Nb8AsP7 (Cmm2)

The starting structure is that of NbP (I4_1md), with 1/8 of the P replaced by As in one ordered arrangement.

r2SCAN: meta-GGA DFT (our DFT code), gave the structure
PBEsol: plane-wave DFT (our DFT code), relaxed for itself
WC+SOC: plane-wave DFT with the Wu-Cohen GGA (GPAW), at the r2SCAN geometry
MACE-MPA-0: machine-learned potential, relaxed for itself

Computing times, on virtual CPUs of a shared AMD EPYC server
Method | k-points | One run
r2SCAN (our DFT code) | 7×7×3 | 93 s on 1 CPU
PBEsol (our DFT code) | 7×7×3 | 56 s on 1 CPU
WC+SOC (GPAW) | 7×7×3 | not given
MS0 (VASP) | 7×7×3 | not given
r2SCAN+SOC (our DFT code) | 7×7×3 | 2.1 min on 2 CPUs
HSE12s (our DFT code) | 7×7×3 | 81 s on 8 CPUs
HSE06 (our DFT code) | 7×7×3 | 69 s on 8 CPUs
MACE-MPA-0 | n/a | under 1 s on 1 CPU
One run is the wall time to compute the 16-atom cell from scratch, at fixed geometry with those k-points, plus any analysis of its bands, orbitals and charges, which differs between methods.

The formation energy's elemental references include orthorhombic P. The density of states is a broadened average over interpolated bands, and can be 20% or more from the value at the Fermi level itself.

The crystal is orthorhombic, Cmm2 (No. 35), with a = 6.702 Å, b = 6.722 Å, c = 11.480 Å. Its sites are P 4d (0.248, 0, 0.0845), 4c (1/4, 1/4, 0.3328), 4e (0, 1/4, 0.5809), 2b (0, 1/2, 0.8316); As 2a (0, 0, 0.8338); Nb 4d (0.250, 0, 0.4989), 2b (0, 1/2, 0.2508), 4e (0, 0.255, 0.0031), 4c (1/4, 1/4, 0.7467), 2a (0, 0, 0.2511).

Property | r2SCAN | PBEsol | WC+SOC | MACE-MPA-0
Formation energy (eV/atom) | −1.065 | −1.061 | n/a | −0.931
Volume per atom (Å³) | 16.16 | 15.75 | n/a | 15.78
Bulk modulus (GPa) | n/a | 200 | n/a | 203
Density of states within 0.4 eV of E_F (states/eV per atom) | 0.23 | 0.26 | 0.27 | n/a
Shear modulus (GPa) | n/a | 114 | n/a | 106
Debye temperature from elasticity (K) | n/a | 540 | n/a | 523
Highest phonon at Γ (cm⁻¹) | 392 | 407 | n/a | 289

It has no band gap in r2SCAN, and the states at the Fermi level are mainly Nb d.

At 0 K, r2SCAN finds no imaginary vibration at the zone centre.